Crystal record: BaMgSi3 (I-4m2)

BaMgSi3 was built from BaMgGa3 (I-4m2) by replacing Ga by Si.

The geometry is from r2SCAN (our DFT code, 500 eV cutoff) under symmetry constraints. Values from the hybrid HSE06 (our DFT code) follow a separate relaxation.

Computing times, on virtual CPUs of a shared AMD EPYC server
Method | k-points | One run
r2SCAN (our DFT code) | 8×8×8 | 38 s on 1 CPU
r2SCAN+rVV10 (VASP) | 8×8×8 | not given
OFR2 (VASP) | 8×8×8 | not given
HSE06 (our DFT code) | 7×7×7 | 69 s on 2 CPUs
HISS (our DFT code) | 7×7×7 | 70 s on 2 CPUs
One run is the wall time to compute the 5-atom cell from scratch, at fixed geometry with those k-points, plus any analysis of its bands, orbitals and charges, which differs between methods.

A machine-learned potential finds that this structure, once disturbed, distorts and gains at least 9 meV per atom. The plasma energy is the unscreened one, from the bands' slopes on the Fermi surface, which was sampled on a fine grid of its own, and not on the k-mesh. It is not the plasmon's energy, which is shifted by transitions between bands. Among metals that have been measured, Drude fits to optical data mostly come within 10% of such values for simple and noble metals. They are up to about 40% lower for transition metals and their compounds, and lower still for strongly correlated ones. The mean over directions is a root mean square. The product ρλ of resistivity and mean free path follows from the Fermi surface alone, which was sampled on a fine grid of its own, and not on the k-mesh. It assumes one mean free path λ for all electrons, and gives neither ρ nor λ by itself. The smaller it is, the less resistivity a thin film's or wire's surfaces add. As a guide to real films it is rough: among metals that have been measured, fits to resistivity against thickness match it for some, and are larger for most, at times tenfold. The mean over directions is a harmonic one. HSE06 tends to make a metal's bands too wide and its moments too large, so a GGA is often nearer to measurement.

{"space_group": "I-4m2 (No. 119)", "abc_angstrom": [4.466, 4.466, 11.27], "angles": [90, 90, 90], "sites": [["Mg", "2c", 0, 0.5, 0.25], ["Si", "2d", 0.5, 0, 0.25], ["Si", "4e", 0, 0, 0.3771], ["Ba", "2a", 0, 0, 0]]}

Property | Method and value
Formation energy (eV/atom) | r2SCAN gives −0.170, HSE06 gives −0.137
Volume per atom (Å³) | r2SCAN gives 22.48, HSE06 gives 22.27
Drude plasma energy (mean over directions), in eV | r2SCAN gives 4.31
Resistivity times mean free path, ρλ (mean over directions), in 10⁻¹⁶ Ω m² | r2SCAN gives 20.9

It has no band gap in r2SCAN. It has none in HSE06 or HISS either.

At 0 K, PBEsol in our DFT code finds no imaginary vibration at the zone centre.